Trigonal Ba2PdCu from first principles

Ba2PdCu was derived from Ba2PtCu (R3m) by replacing Pt by Pd.

Structure relaxed by r2SCAN in our DFT code. Relaxed separately: PBEsol (our DFT code).

Computing times, on virtual CPUs of a shared AMD EPYC server
Method | k-points | One run
r2SCAN (our DFT code) | 9×9×9 | 91 s on 1 CPU
PBEsol (our DFT code) | 9×9×9 | 58 s on 1 CPU
rSCAN (GPAW) | 9×9×9 | not given
HSE06 (our DFT code) | 7×7×7 | 80 s on 6 CPUs
One run is the wall time to compute the 4-atom cell from scratch, at fixed geometry with those k-points, plus any analysis of its bands, orbitals and charges, which differs between methods.

The plasma energy is the unscreened one, from the bands' slopes on the Fermi surface, which was sampled on a fine grid of its own, and not on the k-mesh. It is not the plasmon's energy, which is shifted by transitions between bands. Among metals that have been measured, Drude fits to optical data mostly come within 10% of such values for simple and noble metals. They are up to about 40% lower for transition metals and their compounds, and lower still for strongly correlated ones. The mean over directions is a root mean square. The resistivity is only the part that phonons cause in a perfect, ordered crystal, by the Boltzmann equation with harmonic phonons and no thermal expansion. In tests, half of 74 compounds measured 1.1 to 2 times r2SCAN's value, or 1.2 to 2.1 times PBEsol's, in part from their defects. A quarter measured more, carbides often several times as much, and a few about a third less than was computed. The mean over directions is the inverse of the mean conductivity, and is near a polycrystal's value.

The crystal is trigonal (R3m). Its primitive cell in extended XYZ format, in Å:
4
Lattice="2.2597 3.914 0 -2.2597 3.914 0 0 -2.6093 8.3879" pbc="T T T"
Cu 0 0 6.352
Ba 0 5.219 8.388
Ba 0 5.219 4.323
Pd 0 2.609 6.361

Property | Method and value
Formation energy (eV/atom) | r2SCAN gives −0.334, PBEsol gives −0.290
Volume per atom (Å³) | r2SCAN gives 37.09, PBEsol gives 34.87
Resistivity from phonons at 300 K (mean over directions), in μΩ cm | r2SCAN gives 29.8, PBEsol gives 37.4
Drude plasma energy (mean over directions), in eV | r2SCAN gives 3.43, PBEsol gives 3.35

It has no band gap in r2SCAN. It has none in HSE06 either.

At 0 K, r2SCAN finds no imaginary vibration in a supercell of 256 atoms, though the machine-learned potential SevenNet-0 finds almost no stiffness against one strain.